Ir3RhAl12 (Imm2)

Ir3RhAl12 was derived from IrAl3 (P63/mmc) by replacing 25% of the Ir by Rh in an ordered pattern.

We optimised the atoms and lattice with plane-wave r2SCAN in VASP, keeping the symmetry. For comparison we relaxed it with PBEsol (VASP), the machine-learned potential PET-MAD-S 1.6 and SOGGA11 (VASP).

Computing times, on virtual CPUs of a shared Intel Xeon server
Method | k-points | One run
r2SCAN (VASP) | 7×7×7 | 3.8 min on 6 CPUs
PBEsol (VASP) | 7×7×7 | 4.2 min on 2 CPUs
SOGGA11 (VASP) | 7×7×7 | 3.9 min on 2 CPUs
PET-MAD-S 1.6 | n/a | under 1 s on 1 CPU
One run is the wall time to compute the 16-atom cell from scratch, at fixed geometry with those k-points, plus any analysis of its bands, orbitals and charges, which differs between methods.

SOGGA11 is a GGA of the Minnesota family, which keeps the gradient expansion to second order and was otherwise fitted to molecules. The density of states is a broadened average over interpolated bands, and can be 20% or more from the value at the Fermi level itself.

data_Ir3RhAl12
_symmetry_space_group_name_H-M 'Imm2'
_symmetry_Int_Tables_number 44
_cell_length_a 4.266
_cell_length_b 15.478
_cell_length_c 7.386
_cell_angle_alpha 90
_cell_angle_beta 90
_cell_angle_gamma 90
loop_
_atom_site_label
_atom_site_fract_x
_atom_site_fract_y
_atom_site_fract_z
Al1 0 0 0.002
Al2 0.5 0 0.4979
Al3 0 0.2502 0
Al4 0 0.3359 0.6662
Al5 0 0.1654 0.6672
Al6 0 0.0854 0.3339
Al7 0 0.4152 0.3327
Rh1 0.5 0 0.1664
Ir1 0 0 0.6667
Ir2 0 0.2505 0.3335

At 0 K, PET-MAD-S 1.6 finds no imaginary vibration in a supercell of 32 atoms.

Property | r2SCAN | PBEsol | PET-MAD-S 1.6 | SOGGA11
Formation energy (eV/atom) | −0.746 | −0.654 | −0.738 | −0.771
Volume per atom (Å³) | 15.24 | 15.23 | 15.30 | 15.60
Bulk modulus (GPa) | n/a | n/a | 137 | n/a
Density of states within 0.4 eV of E_F (states/eV per atom) | 0.19 | 0.23 | n/a | 0.22

It has no band gap in r2SCAN.